Relaxed structures: SmLaCrGa6

In SmLaCrGa6, every Sm atom was replaced by Sc, Nd or Lu. Each began in the structure of SmLaCrGa6, and the atoms and the lattice relaxed within its symmetry.

ScLaCrGa6 (F-43m), held on the lattice of SmLaCrGa6, spin-polarized, relaxed in PBE (VASP):
{"group": "F-43m", "cell": {"a": 8.985}, "sites": [["Cr", "4b", 0, 0, 0.5], ["Ga", "24f", 0, 0, 0.2176], ["La", "4c", 0.25, 0.25, 0.25], ["Sc", "4d", 0.25, 0.25, 0.75]]}
